Relaxed structures: Cu2SiSe3

Films of Cu2SiSe3 with (010) faces were cut to different thicknesses. Each has the bulk's composition, and bare surfaces. The in-plane lattice was held at the bulk's, and all atoms relaxed.

The (010) surface of Cu2SiSe3 (Cc), 5.8 Å film, relaxed in r2SCAN:
12
Lattice="6.681 0.0115 0 -2.1263 6.3281 0 0 0 16.9605" pbc="T T F"
Se 4.33 4.042 6.179
Se 2.346 0.863 6.433
Si 2.675 2.952 7.23
Cu -1.756 6.124 7.321
Cu 5.07 3.112 8.293
Se 0.881 3.859 8.274
Se 5.285 0.701 8.687
Cu 0.666 6.27 8.667
Cu 2.648 2.966 9.639
Si -1.729 6.111 9.731
Se 4.623 4.033 10.527
Se 2.053 0.872 10.781

The (010) surface of Cu2SiSe3 (Cc), 5.8 Å film, relaxed in PBEsol:
12
Lattice="6.6561 0.0001 0 -2.129 6.2814 0 0 0 16.9605" pbc="T T F"
Se 4.329 3.932 6.215
Se 2.263 0.833 6.366
Si 2.624 2.883 7.274
Cu -1.751 5.98 7.326
Cu 5.1 3.222 8.374
Se 0.893 3.913 8.355
Cu 2.837 0.081 8.586
Se 5.286 0.773 8.606
Cu 2.642 2.839 9.635
Si -1.769 6.024 9.687
Se 4.527 3.974 10.595
Se 2.066 0.791 10.745

The (010) surface of Cu2SiSe3 (Cc), 5.8 Å film, relaxed in r2SCAN+D4:
12
Lattice="6.6521 0.0105 0 -2.118 6.3 0 0 0 16.9605" pbc="T T F"
Se 4.314 4.028 6.17
Se 2.339 0.851 6.434
Si 2.666 2.938 7.23
Cu -1.752 6.097 7.324
Cu 5.046 3.101 8.286
Se 0.871 3.841 8.273
Se 5.256 0.696 8.688
Cu 0.661 6.246 8.675
Cu 2.633 2.952 9.636
Si -1.719 6.083 9.73
Se 4.606 4.006 10.527
Se 2.047 0.873 10.79

The (010) surface of Cu2SiSe3 (Cc), 11.6 Å film, relaxed in r2SCAN:
24
Lattice="6.681 0.0115 0 -2.1263 6.3281 0 0 0 22.7744" pbc="T T F"
Se 4.39 3.989 6.255
Se 2.398 0.871 6.395
Cu -1.657 6.089 7.148
Si 2.719 2.906 7.301
Cu 5.06 3.077 8.346
Se 0.903 3.838 8.253
Cu 1.068 6.201 8.431
Se 5.492 0.687 8.592
Cu 2.374 3.288 10.007
Se 2.058 0.766 10.435
Si 4.377 6.232 10.443
Se 4.589 3.972 10.563
Se 1.248 3.967 12.211
Se 5.399 0.772 12.34
Si 1.037 6.226 12.331
Cu -0.967 3.282 12.768
Se 2.152 0.681 14.183
Cu 4.409 6.207 14.344
Cu 1.719 3.071 14.428
Se 4.243 3.843 14.522
Si -0.622 2.9 15.473
Cu 1.683 6.094 15.626
Se 5.739 0.877 16.38
Se 1.05 3.983 16.519

The (010) surface of Cu2SiSe3 (Cc), 11.6 Å film, relaxed in PBEsol:
24
Lattice="6.6561 0.0001 0 -2.129 6.2814 0 0 0 22.7744" pbc="T T F"
Se 4.389 3.968 6.335
Se 2.4 0.863 6.451
Cu -1.614 6.035 7.263
Si 2.723 2.883 7.412
Se 0.854 3.805 8.3
Cu 5.078 3.034 8.402
Cu 1.016 6.141 8.479
Se 5.43 0.663 8.583
Cu 2.351 3.252 10.025
Se 2.048 0.784 10.429
Si 4.34 6.184 10.44
Se 4.561 3.914 10.585
Se 1.233 3.914 12.19
Se 5.376 0.784 12.345
Si 1.012 6.184 12.335
Cu -0.977 3.252 12.749
Se 2.102 0.663 14.192
Cu 4.344 6.141 14.295
Cu 1.75 3.034 14.372
Se 4.182 3.805 14.474
Si -0.605 2.883 15.363
Cu 1.714 6.035 15.511
Se 5.728 0.863 16.324
Se 1.061 3.968 16.439

The (010) surface of Cu2SiSe3 (Cc), 17.4 Å film, relaxed in r2SCAN:
36
Lattice="6.681 0.0115 0 -2.1263 6.3281 0 0 0 28.5883" pbc="T T F"
Se 4.375 4.01 6.172
Se 2.414 0.841 6.373
Cu -1.665 6.089 7.121
Si 2.73 2.896 7.225
Cu 5.129 3.076 8.211
Se 0.949 3.819 8.251
Cu 1.085 6.191 8.422
Se 5.504 0.701 8.577
Cu 2.286 3.268 10.123
Se 2.097 0.742 10.447
Se 4.55 3.967 10.415
Si 4.406 6.23 10.418
Se 5.446 0.745 12.347
Se 1.223 3.927 12.268
Si 1.078 6.183 12.349
Cu -1.046 3.176 12.406
Se 2.231 0.717 14.197
Cu 2.246 3.119 14.28
Cu 4.524 6.289 14.308
Se 4.508 3.887 14.392
Cu 3.357 0.018 16.182
Si 5.482 3.024 16.239
Se 1.042 3.903 16.242
Se 5.626 0.769 16.32
Se 4.374 3.912 18.141
Se 2.273 0.798 18.174
Si 2.129 3.06 18.17
Cu 0.008 0.098 18.465
Se 1.1 3.859 20.011
Cu 5.489 3.033 20.166
Se 5.353 0.661 20.337
Cu 0.726 6.234 20.377
Si -1.674 6.054 21.363
Cu 2.739 2.931 21.467
Se 4.692 4.011 22.215
Se 2.097 0.84 22.417

The (010) surface of Cu2SiSe3 (Cc), 17.4 Å film, relaxed in PBEsol:
36
Lattice="6.6561 0.0001 0 -2.129 6.2814 0 0 0 28.5883" pbc="T T F"
Se 4.346 4.002 6.286
Se 2.41 0.839 6.479
Cu -1.63 6.04 7.274
Si 2.73 2.878 7.401
Cu 5.12 3.023 8.29
Se 0.864 3.792 8.309
Cu 1.021 6.126 8.513
Se 5.431 0.671 8.615
Cu 2.303 3.245 10.078
Se 2.09 0.765 10.483
Se 4.538 3.911 10.461
Si 4.374 6.185 10.458
Se 1.238 3.866 12.246
Se 5.439 0.744 12.405
Cu -1.013 3.15 12.42
Si 1.069 6.132 12.375
Se 2.211 0.701 14.232
Cu 2.232 3.078 14.257
Cu 4.495 6.218 14.331
Se 4.474 3.842 14.356
Cu 3.38 0.01 16.168
Si 5.462 2.992 16.214
Se 1.046 3.884 16.183
Se 5.63 0.726 16.343
Se 2.275 0.771 18.127
Si 2.11 3.045 18.131
Se 4.353 3.905 18.105
Cu 0.039 0.104 18.51
Se 1.039 3.812 19.973
Cu 5.414 2.986 20.076
Se 5.256 0.652 20.279
Cu 0.727 6.163 20.298
Si -1.663 6.019 21.187
Cu 2.762 2.899 21.314
Se 4.674 3.98 22.109
Se 2.083 0.861 22.302
